Relaxed structures: CeAl2

In CeAl2, one Al atom in 16 was replaced by Ga or Sn. All runs used one cell of 24 atoms, in which the atoms and the lattice relaxed.

Ga substituting for Al in CeAl2 (Fd-3m), 1 in 16, spin-polarized, relaxed in PBEsol (VASP):
{"group": "R-3m", "cell": {"a": 11.105, "c": 13.614}, "sites": [["Al", "9d", 0, 0.5, 0.5], ["Al", "18f", 0, 0.2503, 0], ["Al", "18h", 0.0831, 0.1662, 0.6674], ["Ce", "6c", 0, 0, 0.1245], ["Ce", "18h", 0.0012, 0.5006, 0.1249], ["Ga", "3b", 0, 0, 0.5]]}

Sn substituting for Al in CeAl2 (Fd-3m), 1 in 16, spin-polarized, relaxed in PBEsol (VASP):
{"group": "R-3m", "cell": {"a": 11.157, "c": 13.749}, "sites": [["Al", "9d", 0, 0.5, 0.5], ["Al", "18f", 0, 0.2504, 0], ["Al", "18h", 0.0841, 0.1681, 0.6724], ["Ce", "6c", 0, 0, 0.1226], ["Ce", "18h", 0.0011, 0.5006, 0.8755], ["Sn", "3b", 0, 0, 0.5]]}
